Crystal record: Ca2UAs2O10 (C2/m)

This crystal was built from Ba2UP2O10 (C2/m) by replacing Ba by Ca, then replacing P by As.

The geometry is from HSE06 (our DFT code, 420 eV cutoff) under symmetry constraints. Values from r2SCAN (our DFT code) and PBEsol+U (our DFT code; an effective U of 4 eV on U f (orthogonalised atomic orbitals)) follow a separate relaxation.

Computing times, on virtual CPUs of a shared AMD EPYC server
Method | k-points | One run
HSE06 (our DFT code) | 5×5×4 | 6.6 min on 4 CPUs
r2SCAN (our DFT code) | 5×5×4 | 59 s on 1 CPU
PBEsol+U (our DFT code) | 5×5×4 | 65 s on 1 CPU
TASK (VASP) | 5×5×4 | not given
r2SCAN+D3(BJ) (our DFT code) | 5×5×4 | 90 s on 1 CPU
ωB97X (VASP) | 3×3×2 | not given
HSE06+BSE (VASP) | 5×5×4 | not given
One run is the wall time to compute the 15-atom cell from scratch, at fixed geometry with those k-points, plus any analysis of its bands, orbitals and charges, which differs between methods. The time of a method with +BSE in its name includes its semilocal bands and screening, but not the run whose gap it borrows.

A machine-learned potential finds that this structure, once disturbed, distorts and gains at least 77 meV per atom. Spin-orbit coupling is left out of the properties listed below, though it is strong in a 5f shell. Spin-orbit coupling splits 5f bands by about 1 eV, so the gaps, masses and densities of states of a method without it are rough.

The crystal is monoclinic (C2/m). Its primitive cell in extended XYZ format, in Å:
15
Lattice="-2.8887 -1.6989 5.7183 2.8887 -1.6989 5.7183 0 6.5306 -0.431" pbc="T T T"
O 0 -0.115 5.973
O 0 3.248 5.033
O -1.564 1.468 3.728
O 1.564 1.468 3.728
O 1.564 1.665 7.278
O -1.564 1.665 7.278
O 0 -2.411 8.251
O 0 5.544 2.755
O 0 -2.161 10.922
O 0 5.294 0.084
As 0 -1.325 9.485
As 0 4.458 1.52
Ca 0 2.124 9.269
Ca 0 1.009 1.737
U 0 1.566 5.503

Method | Band gap (eV) | Formation energy (eV/atom) | Volume per atom (Å³)
HSE06 | 4.11 | −2.390 | 14.10
r2SCAN | 2.25 | −2.455 | 13.79
PBEsol+U | 2.94 | n/a | 13.78

In HSE06 the gap is nearly direct. ωB97X typically makes a semiconductor's gap 4.2 eV too wide. The hybrid ωB97X in the program VASP disagrees on the band gap, giving 9.64 eV. The machine-learned potential SevenNet-0 has no result, as it relaxes the crystal to another structure.

At 0 K, PBEsol in our DFT code finds it unstable against strain.